Trigonal ErAlO3 from first principles

This crystal was built from GdAlO3 (R-3c) by replacing Gd by Er.

The geometry is from PBEsol (VASP, 520 eV cutoff) under symmetry constraints. Single-point runs followed with the hybrid HSE06 (our DFT code). Values from PBEsol+U+D4 (our DFT code; an effective U of 6 eV on Dy f and 6 eV on Er f and 6 eV on Gd f (orthogonalised atomic orbitals)) follow a separate relaxation.

Computing times, on virtual CPUs of a shared AMD EPYC server
Method | k-points | One run
PBEsol (VASP) | 6×6×6 | not given
PBEsol+U+D4 (our DFT code) | 6×6×6 | 41 s on 1 CPU
TASK (VASP) | 6×6×6 | not given
r2SCAN (our DFT code) | 6×6×6 | 85 s on 1 CPU
HSE06 (our DFT code) | 4×4×4 | 2.7 min on 2 CPUs
r2SCANh (our DFT code) | 4×4×4 | 3 min on 2 CPUs
One run is the wall time to compute the 10-atom cell from scratch, at fixed geometry with those k-points, plus any analysis of its bands, orbitals and charges, which differs between methods.

A machine-learned potential finds that this structure, once disturbed, distorts and gains at least 5 meV per atom. PBEsol: Without U the 4f levels lie too near the Fermi level. HSE06: An open 4f shell can settle in one of several states, which need not be the lowest. PBEsol+U+D4: An open 4f shell can settle in one of several states, which need not be the lowest. The spins were started parallel, and another order may lie lower.

The crystal is trigonal, R-3c (No. 167, hexagonal axes), with a = 5.246 Å, c = 12.559 Å. Its sites are O 18e (0, 0.4255, 1/4); Al 6b (0, 0, 0); Er 6a (0, 0, 1/4).

At 0 K, r2SCAN in our DFT code finds it unstable, with imaginary vibration at the zone centre (down to 43i cm⁻¹).

Property | PBEsol | HSE06 | PBEsol+U+D4
Band gap (eV) | 0.53 | 5.58 | 3.01
Formation energy (eV/atom) | −3.312 | n/a | n/a
Spin moment per atom (μB) | 0.60 | 0.60 | 0.60
Volume per atom (Å³) | 9.98 | n/a | 9.85
Harmonic-mean hole mass (m_e) | n/a | n/a | 0.88

In PBEsol the valence edge is mainly Er f and O p; the conduction edge is mainly Er f. The Bethe-Salpeter method HSE06+BSE in the program VASP has no result, as its attraction between an electron and a hole came out nearly as large as the gap, or larger.